Relaxed structures: Ag2Cu5

Films of Ag2Cu5 with (11-20) faces were cut to different thicknesses. Each has the bulk's composition, and bare surfaces. The in-plane lattice was held at the bulk's, and all atoms relaxed.

Ag2Cu5 (R-3m), relaxed in r2SCAN+D3(BJ)-ATM:
{"group": "R-3m", "cell": {"a": 2.678, "c": 44.484}, "sites": [["Ag", "6c", 0, 0, 0.1383], ["Cu", "3a", 0, 0, 0], ["Cu", "6c", 0, 0, 0.2894], ["Cu", "6c", 0, 0, 0.4212]]}

The (11-20) surface of Ag2Cu5 (R-3m), 4.0 Å film, relaxed in r2SCAN:
21
Lattice="14.959 -0.0001 0 -0.4831 4.631 0 0 0 15.6704" pbc="T T F"
Ag 8.577 1.587 6.346
Ag 5.899 3.044 6.346
Cu 10.897 0.222 6.657
Cu 1.92 1.046 6.665
Cu -0.242 2.316 6.663
Cu 12.556 3.585 6.665
Cu 3.579 4.409 6.657
Cu 0 0 7.835
Ag 6.249 0.756 7.835
Cu 12.798 1.277 7.835
Cu 3.851 2.1 7.835
Cu 10.625 2.531 7.835
Cu 1.678 3.354 7.835
Ag 8.227 3.875 7.835
Cu 10.897 0.222 9.014
Cu 1.92 1.046 9.005
Cu -0.242 2.316 9.007
Cu 12.556 3.585 9.005
Cu 3.579 4.409 9.014
Ag 8.577 1.587 9.325
Ag 5.899 3.044 9.325

The (11-20) surface of Ag2Cu5 (R-3m), 4.0 Å film, relaxed in PBEsol:
21
Lattice="14.8608 0 0 -0.4799 4.6003 0 0 0 15.6704" pbc="T T F"
Ag 8.501 1.581 6.368
Ag 5.879 3.02 6.368
Cu 10.808 0.228 6.657
Cu 1.916 1.036 6.666
Cu -0.24 2.3 6.664
Cu 12.465 3.564 6.666
Cu 3.573 4.372 6.657
Cu 0 0 7.835
Ag 6.211 0.743 7.835
Cu 12.706 1.271 7.835
Cu 3.843 2.079 7.835
Cu 10.538 2.521 7.835
Cu 1.675 3.329 7.835
Ag 8.169 3.857 7.835
Cu 10.808 0.228 9.013
Cu 1.916 1.036 9.005
Cu -0.24 2.3 9.007
Cu 12.465 3.564 9.005
Cu 3.573 4.372 9.013
Ag 8.501 1.581 9.302
Ag 5.879 3.02 9.302

The (11-20) surface of Ag2Cu5 (R-3m), 4.0 Å film, relaxed in r2SCAN+D3(BJ)-ATM:
21
Lattice="14.9079 0.0003 0 -0.4813 4.6141 0 0 0 15.6704" pbc="T T F"
Ag 8.545 1.581 6.344
Ag 5.881 3.033 6.344
Cu 10.857 0.22 6.656
Cu 1.914 1.043 6.665
Cu -0.241 2.307 6.663
Cu 12.512 3.571 6.665
Cu 3.57 4.394 6.656
Cu 0 0 7.835
Ag 6.23 0.753 7.835
Cu 12.753 1.272 7.835
Cu 3.841 2.094 7.835
Cu 10.585 2.521 7.835
Cu 1.673 3.342 7.835
Ag 8.197 3.861 7.835
Cu 10.857 0.22 9.014
Cu 1.914 1.043 9.006
Cu -0.241 2.307 9.008
Cu 12.512 3.571 9.006
Cu 3.57 4.394 9.014
Ag 8.545 1.581 9.327
Ag 5.881 3.033 9.327

The (11-20) surface of Ag2Cu5 (R-3m), 5.3 Å film, relaxed in r2SCAN:
28
Lattice="14.959 -0.0001 0 -0.4831 4.631 0 0 0 17.0056" pbc="T T F"
Ag 8.603 1.551 6.28
Ag 5.873 3.08 6.28
Cu 10.899 0.182 6.754
Cu 1.931 1.087 6.782
Cu -0.242 2.316 6.788
Cu 12.545 3.544 6.782
Cu 3.577 4.448 6.754
Ag 6.252 0.792 7.694
Ag 8.224 3.839 7.694
Cu 0 0 7.786
Cu 12.785 1.24 7.803
Cu 3.876 2.144 7.791
Cu 10.6 2.487 7.791
Cu 1.691 3.391 7.803
Cu 10.841 0.171 9.215
Cu 1.932 1.076 9.202
Cu -0.242 2.316 9.219
Cu 12.544 3.555 9.202
Cu 3.635 4.46 9.215
Ag 8.465 1.523 9.311
Ag 6.011 3.108 9.311
Cu 0 0 10.218
Cu 12.787 1.228 10.223
Cu 1.689 3.403 10.223
Cu 3.819 2.133 10.251
Cu 10.657 2.498 10.251
Ag 6.115 0.764 10.725
Ag 8.361 3.867 10.725

The (11-20) surface of Ag2Cu5 (R-3m), 5.3 Å film, relaxed in PBEsol:
28
Lattice="14.8608 0 0 -0.4799 4.6003 0 0 0 17.0056" pbc="T T F"
Ag 8.52 1.556 6.313
Ag 5.861 3.044 6.313
Cu 10.812 0.201 6.75
Cu 3.569 4.4 6.75
Cu 1.926 1.07 6.779
Cu -0.24 2.3 6.784
Cu 12.455 3.53 6.779
Ag 6.212 0.768 7.714
Ag 8.169 3.832 7.714
Cu 0 0 7.792
Cu 12.695 1.241 7.809
Cu 3.865 2.114 7.797
Cu 10.516 2.487 7.797
Cu 1.686 3.36 7.809
Cu 10.756 0.187 9.209
Cu 1.926 1.059 9.196
Cu -0.24 2.3 9.213
Cu 12.455 3.541 9.196
Cu 3.625 4.414 9.209
Ag 8.409 1.532 9.292
Ag 5.972 3.068 9.292
Cu 0 0 10.222
Cu 12.695 1.23 10.227
Cu 1.686 3.37 10.227
Cu 3.809 2.1 10.256
Cu 10.572 2.501 10.256
Ag 6.101 0.744 10.692
Ag 8.28 3.856 10.692

The (11-20) surface of Ag2Cu5 (R-3m), 5.3 Å film, relaxed in r2SCAN+D3(BJ)-ATM:
28
Lattice="14.9079 0.0003 0 -0.4813 4.6141 0 0 0 17.0056" pbc="T T F"
Ag 8.571 1.548 6.28
Ag 5.855 3.066 6.28
Cu 10.861 0.185 6.753
Cu 1.925 1.083 6.78
Cu -0.241 2.307 6.786
Cu 12.502 3.532 6.78
Cu 3.566 4.429 6.753
Ag 6.231 0.788 7.698
Ag 8.195 3.827 7.698
Cu 0 0 7.79
Cu 12.742 1.237 7.807
Cu 3.865 2.134 7.795
Cu 10.562 2.48 7.795
Cu 1.685 3.378 7.807
Cu 10.802 0.173 9.211
Cu 1.926 1.071 9.198
Cu -0.241 2.307 9.216
Cu 12.501 3.544 9.198
Cu 3.624 4.442 9.211
Ag 8.436 1.52 9.308
Ag 5.99 3.095 9.308
Cu 0 0 10.22
Cu 12.742 1.225 10.225
Cu 1.684 3.39 10.225
Cu 3.806 2.122 10.253
Cu 10.62 2.492 10.253
Ag 6.096 0.759 10.725
Ag 8.331 3.855 10.725

The (11-20) surface of Ag2Cu5 (R-3m), 6.7 Å film, relaxed in r2SCAN:
35
Lattice="14.959 -0.0001 0 -0.4831 4.631 0 0 0 18.3408" pbc="T T F"
Ag 8.663 1.581 6.223
Ag 5.813 3.05 6.223
Cu 10.936 0.217 6.752
Cu 1.909 1.067 6.788
Cu -0.242 2.316 6.79
Cu 12.567 3.564 6.788
Cu 3.54 4.414 6.752
Ag 6.253 0.776 7.64
Ag 8.223 3.855 7.64
Cu 0 0 7.896
Cu 12.796 1.257 7.893
Cu 3.848 2.112 7.854
Cu 10.628 2.519 7.854
Cu 1.679 3.374 7.893
Cu 10.855 0.183 9.17
Cu 1.943 1.066 9.17
Ag 8.523 1.549 9.17
Cu -0.242 2.316 9.17
Ag 5.953 3.082 9.17
Cu 12.533 3.565 9.17
Cu 3.621 4.448 9.17
Cu 0 0 10.445
Cu 12.796 1.257 10.448
Cu 1.679 3.374 10.448
Cu 3.848 2.112 10.487
Cu 10.628 2.519 10.487
Ag 6.253 0.776 10.701
Ag 8.223 3.855 10.701
Cu 10.936 0.217 11.589
Cu 1.909 1.067 11.553
Cu -0.242 2.316 11.551
Cu 12.567 3.564 11.553
Cu 3.54 4.414 11.589
Ag 8.663 1.581 12.118
Ag 5.813 3.05 12.118

The (11-20) surface of Ag2Cu5 (R-3m), 6.7 Å film, relaxed in PBEsol:
35
Lattice="14.8608 0 0 -0.4799 4.6003 0 0 0 18.3408" pbc="T T F"
Ag 8.567 1.583 6.264
Ag 5.814 3.018 6.264
Cu 10.846 0.237 6.751
Cu 1.905 1.049 6.788
Cu -0.24 2.3 6.79
Cu 12.476 3.551 6.788
Cu 3.535 4.364 6.751
Ag 6.211 0.753 7.668
Ag 8.17 3.847 7.668
Cu 0 0 7.9
Cu 12.705 1.258 7.899
Cu 3.84 2.081 7.859
Cu 10.541 2.519 7.859
Cu 1.676 3.342 7.899
Cu 10.768 0.2 9.17
Cu 1.936 1.05 9.17
Ag 8.456 1.554 9.17
Cu -0.24 2.3 9.17
Ag 5.925 3.046 9.17
Cu 12.445 3.551 9.17
Cu 3.613 4.401 9.17
Cu 0 0 10.44
Cu 12.705 1.258 10.441
Cu 1.676 3.342 10.441
Cu 3.84 2.081 10.482
Cu 10.541 2.519 10.482
Ag 6.211 0.753 10.673
Ag 8.17 3.847 10.673
Cu 10.846 0.237 11.59
Cu 1.905 1.049 11.553
Cu -0.24 2.3 11.551
Cu 12.476 3.551 11.553
Cu 3.535 4.364 11.59
Ag 8.567 1.583 12.077
Ag 5.814 3.018 12.077

The (11-20) surface of Ag2Cu5 (R-3m), 6.7 Å film, relaxed in r2SCAN+D3(BJ)-ATM:
35
Lattice="14.9079 0.0003 0 -0.4813 4.6141 0 0 0 18.3408" pbc="T T F"
Ag 8.63 1.577 6.227
Ag 5.797 3.037 6.227
Cu 10.898 0.22 6.754
Cu 1.902 1.061 6.79
Cu -0.241 2.307 6.792
Cu 12.525 3.553 6.79
Cu 3.528 4.395 6.754
Ag 6.231 0.772 7.648
Ag 8.195 3.842 7.648
Cu 0 0 7.901
Cu 12.753 1.254 7.899
Cu 3.836 2.102 7.86
Cu 10.591 2.512 7.86
Cu 1.673 3.36 7.899
Cu 10.816 0.184 9.17
Cu 1.935 1.061 9.17
Ag 8.493 1.544 9.17
Cu -0.241 2.307 9.17
Ag 5.934 3.07 9.17
Cu 12.491 3.554 9.17
Cu 3.611 4.43 9.17
Cu 0 0 10.44
Cu 12.753 1.254 10.442
Cu 1.673 3.36 10.442
Cu 3.836 2.102 10.481
Cu 10.591 2.512 10.481
Ag 6.231 0.772 10.692
Ag 8.195 3.842 10.692
Cu -0.241 2.307 11.549
Cu 10.898 0.22 11.586
Cu 1.902 1.061 11.551
Cu 12.525 3.553 11.551
Cu 3.528 4.395 11.586
Ag 8.63 1.577 12.113
Ag 5.797 3.037 12.113
